Computed properties of Nb3SbC (Cmcm)

Nb3SbC was modelled from Nb3SnC (Cmcm) by replacing Sn by Sb.

Method
The geometry is from r2SCAN (VASP, 520 eV cutoff) under symmetry constraints. Values from PBEsol (GPAW) and the machine-learned potential PET-OMat-S follow a separate relaxation.

Computing times, on virtual CPUs of a shared Intel Xeon server
Method | k-points | One run
r2SCAN (VASP) | 11×11×4 | not given
PBEsol (GPAW) | 11×11×4 | 4.6 min on 8 CPUs
PET-OMat-S | n/a | under 1 s on 1 CPU
One run is the wall time to compute the 10-atom cell from scratch, at fixed geometry with those k-points, plus any analysis of its bands, orbitals and charges, which differs between methods.

The formation energy's elemental references include diamond-cubic C. The density of states is a broadened average over interpolated bands, and can be 20% or more from the value at the Fermi level itself.

Structure
The crystal is orthorhombic (Cmcm). Its primitive cell in extended XYZ format, in Å:
10
Lattice="-5.7061 0 1.7013 5.7061 0 1.7013 0 8.4485 0" pbc="T T T"
C 0 0 0
C 0 4.224 0
Nb -5.31 2.112 1.701
Nb 5.31 6.336 1.701
Nb -1.364 0.416 1.701
Nb 1.364 8.033 1.701
Nb 1.364 4.64 1.701
Nb -1.364 3.808 1.701
Sb 2.733 2.112 1.701
Sb -2.733 6.336 1.701

Properties
Method | Formation energy (eV/atom) | Volume per atom (Å³) | Bulk modulus (GPa) | Density of states at E_F (states/eV per atom)
r2SCAN | −0.475 | 16.40 | n/a | 0.52
PBEsol | −0.469 | 15.91 | n/a | 0.59
PET-OMat-S | −0.379 | 16.69 | 160 | n/a

It has no band gap in r2SCAN, and the states at the Fermi level are mainly Nb d.

Stability
At 0 K, PET-OMat-S finds no imaginary vibration in a supercell of 80 atoms.